Relaxed structures: Ta2AgCl12

In Ta2AgCl12, a fraction x of the Ta atoms was replaced by Nb. Every composition used one cell of 15 atoms with 2 of these sites, and the atoms and the lattice relaxed.

Ta2AgCl12 (P-1), relaxed in BEEF-vdW (VASP):
{"group": "P-1", "cell": {"a": 6.606, "b": 6.746, "c": 11.153, "alpha": 74.61, "beta": 85.13, "gamma": 64.53}, "sites": [["Ag", "1a", 0, 0, 0], ["Cl", "2i", 0.1536, 0.2735, 0.2616], ["Cl", "2i", 0.2033, 0.2722, 0.633], ["Cl", "2i", 0.2124, 0.2487, 0.9413], ["Cl", "2i", 0.2768, 0.7593, 0.562], ["Cl", "2i", 0.2805, 0.7284, 0.8773], ["Cl", "2i", 0.3784, 0.6916, 0.2281], ["Ta", "2i", 0.2282, 0.5132, 0.7352]]}

Ta2AgCl12 (P-1), relaxed in r2SCAN+D3(BJ)-ATM (our DFT code):
{"group": "P-1", "cell": {"a": 6.264, "b": 6.563, "c": 10.759, "alpha": 74.8, "beta": 86.95, "gamma": 64.1}, "sites": [["Ag", "1a", 0, 0, 0], ["Cl", "2i", 0.1712, 0.2596, 0.271], ["Cl", "2i", 0.2017, 0.2609, 0.6343], ["Cl", "2i", 0.2123, 0.254, 0.9481], ["Cl", "2i", 0.2832, 0.7553, 0.5556], ["Cl", "2i", 0.2887, 0.7361, 0.876], ["Cl", "2i", 0.3531, 0.7063, 0.2215], ["Ta", "2i", 0.2298, 0.5121, 0.7353]]}

Ta2AgCl12 (P-1), relaxed in LDA (SIESTA):
{"group": "P-1", "cell": {"a": 5.973, "b": 6.353, "c": 10.31, "alpha": 74.53, "beta": 87.58, "gamma": 63.54}, "sites": [["Ag", "1a", 0, 0, 0], ["Cl", "2i", 0.1854, 0.2467, 0.2768], ["Cl", "2i", 0.2048, 0.2516, 0.6316], ["Cl", "2i", 0.2251, 0.2595, 0.9543], ["Cl", "2i", 0.2835, 0.7643, 0.5445], ["Cl", "2i", 0.3096, 0.7395, 0.8714], ["Cl", "2i", 0.3251, 0.7144, 0.2291], ["Ta", "2i", 0.2341, 0.5129, 0.7327]]}

TaNbAgCl12 (P1), relaxed in rVV10 (our DFT code):
15
Lattice="6.2185 -0.0521 0.0955 2.9446 5.8804 0.0675 0.4294 2.8653 10.3346" pbc="T T T"
Ag 0.006 -0.001 -0.001
Cl 7.064 4.47 0.644
Cl 5.182 1.864 1.401
Cl 4.299 4.798 2.439
Cl 1.965 2.264 2.866
Ta 6.319 3.581 2.871
Cl 7.296 5.364 3.939
Cl 5.351 2.646 4.743
Cl 4.244 6.047 5.746
Cl 2.288 3.317 6.56
Nb 3.268 5.107 7.607
Cl 7.631 6.438 7.636
Cl 5.297 3.904 8.068
Cl 4.414 6.832 9.108
Cl 2.524 4.222 9.858

TaNbAgCl12 (P1), relaxed in BEEF-vdW (VASP):
15
Lattice="6.5905 -0.1457 0.2384 3.0344 6.0216 0.0797 0.6423 2.8509 10.7656" pbc="T T T"
Ag 3.045 6.015 0.086
Cl 7.507 4.574 0.883
Cl 5.644 1.872 1.52
Cl 4.734 4.759 2.612
Cl 2.013 2.365 2.872
Ta 6.732 3.569 3.07
Cl 7.696 5.307 4.201
Cl 5.777 2.588 4.908
Cl 4.49 6.137 6.161
Cl 2.56 3.408 6.882
Nb 3.53 5.152 7.988
Cl 8.263 6.372 8.218
Cl 5.533 3.984 8.48
Cl 4.627 6.856 9.58
Cl 2.754 4.149 10.205

TaNbAgCl12 (P1), relaxed in r2SCAN+D3(BJ)-ATM (our DFT code):
15
Lattice="6.2548 -0.0756 0.1069 2.9397 5.8667 0.059 0.4392 2.838 10.367" pbc="T T T"
Ag 2.945 5.865 0.061
Cl 7.141 4.463 0.668
Cl 5.277 1.842 1.383
Cl 4.378 4.746 2.386
Cl 1.956 2.275 2.845
Ta 6.367 3.552 2.853
Cl 7.327 5.309 3.923
Cl 5.399 2.638 4.702
Cl 4.24 5.989 5.819
Cl 2.298 3.306 6.609
Nb 3.262 5.072 7.659
Cl 7.68 6.364 7.691
Cl 5.26 3.894 8.159
Cl 4.358 6.793 9.162
Cl 2.486 4.163 9.87

TaNbAgCl12 (P1), relaxed in HSE06+D3(BJ) (our DFT code):
15
Lattice="6.2103 -0.0915 0.1427 2.9034 5.8135 0.0661 0.4892 2.7979 10.285" pbc="T T T"
Ag 2.911 5.811 0.066
Cl 7.066 4.42 0.694
Cl 5.233 1.823 1.374
Cl 4.34 4.684 2.433
Cl 1.944 2.239 2.803
Ta 6.32 3.498 2.876
Cl 7.288 5.24 3.942
Cl 5.364 2.564 4.708
Cl 4.239 5.954 5.778
Cl 2.308 3.271 6.556
Nb 3.278 5.017 7.593
Cl 7.668 6.287 7.7
Cl 5.261 3.853 8.07
Cl 4.37 6.695 9.13
Cl 2.534 4.097 9.8

TaNbAgCl12 (P1), relaxed in LDA (SIESTA):
15
Lattice="5.9727 -0.0192 0.0533 2.8572 5.6766 0.0636 0.3632 2.7905 9.9249" pbc="T T T"
Ag 0.004 0.001 0
Cl 6.761 4.315 0.542
Cl 4.916 1.821 1.333
Cl 4.065 4.688 2.341
Ta 6.063 3.495 2.721
Cl 1.915 2.168 2.773
Cl 7.021 5.259 3.745
Cl 5.122 2.594 4.574
Cl 4.078 5.857 5.456
Cl 2.165 3.17 6.295
Nb 3.123 4.95 7.309
Cl 7.271 6.293 7.268
Cl 5.138 3.762 7.709
Cl 4.281 6.63 8.721
Cl 2.428 4.131 9.507

Nb2AgCl12 (P-1), relaxed in rVV10 (our DFT code):
{"group": "P-1", "cell": {"a": 6.213, "b": 6.575, "c": 10.731, "alpha": 74.51, "beta": 86.91, "gamma": 63.83}, "sites": [["Ag", "1a", 0, 0, 0], ["Cl", "2i", 0.1781, 0.2514, 0.2736], ["Cl", "2i", 0.2019, 0.2589, 0.631], ["Cl", "2i", 0.2186, 0.257, 0.9501], ["Cl", "2i", 0.2826, 0.7645, 0.5481], ["Cl", "2i", 0.2993, 0.7398, 0.8733], ["Cl", "2i", 0.3399, 0.7064, 0.2282], ["Nb", "2i", 0.2314, 0.5148, 0.731]]}

Nb2AgCl12 (P-1), relaxed in r2SCAN+D3(BJ)-ATM (our DFT code):
{"group": "P-1", "cell": {"a": 6.248, "b": 6.562, "c": 10.754, "alpha": 74.75, "beta": 86.85, "gamma": 64.03}, "sites": [["Ag", "1a", 0, 0, 0], ["Cl", "2i", 0.1733, 0.2567, 0.2709], ["Cl", "2i", 0.2005, 0.2603, 0.6337], ["Cl", "2i", 0.2117, 0.2538, 0.9483], ["Cl", "2i", 0.2828, 0.7573, 0.5537], ["Cl", "2i", 0.2886, 0.7385, 0.8761], ["Cl", "2i", 0.352, 0.7043, 0.2224], ["Nb", "2i", 0.2289, 0.513, 0.7338]]}

Nb2AgCl12 (P-1), relaxed in HSE06+D3(BJ) (our DFT code):
{"group": "P-1", "cell": {"a": 6.205, "b": 6.495, "c": 10.667, "alpha": 74.62, "beta": 86.25, "gamma": 64.28}, "sites": [["Ag", "1a", 0, 0, 0], ["Cl", "2i", 0.1708, 0.2575, 0.2677], ["Cl", "2i", 0.1993, 0.2617, 0.6328], ["Cl", "2i", 0.2156, 0.2519, 0.9481], ["Cl", "2i", 0.2822, 0.763, 0.5527], ["Cl", "2i", 0.2913, 0.7343, 0.8784], ["Cl", "2i", 0.3537, 0.6994, 0.2273], ["Nb", "2i", 0.2296, 0.5146, 0.7322]]}

Nb2AgCl12 (P-1), relaxed in LDA (SIESTA):
{"group": "P-1", "cell": {"a": 5.972, "b": 6.359, "c": 10.317, "alpha": 74.52, "beta": 87.53, "gamma": 63.37}, "sites": [["Ag", "1a", 0, 0, 0], ["Cl", "2i", 0.1893, 0.2439, 0.2772], ["Cl", "2i", 0.2049, 0.2487, 0.6315], ["Cl", "2i", 0.2241, 0.2591, 0.955], ["Cl", "2i", 0.2823, 0.7657, 0.5431], ["Cl", "2i", 0.3089, 0.7408, 0.8719], ["Cl", "2i", 0.3235, 0.714, 0.2294], ["Nb", "2i", 0.2325, 0.5127, 0.732]]}
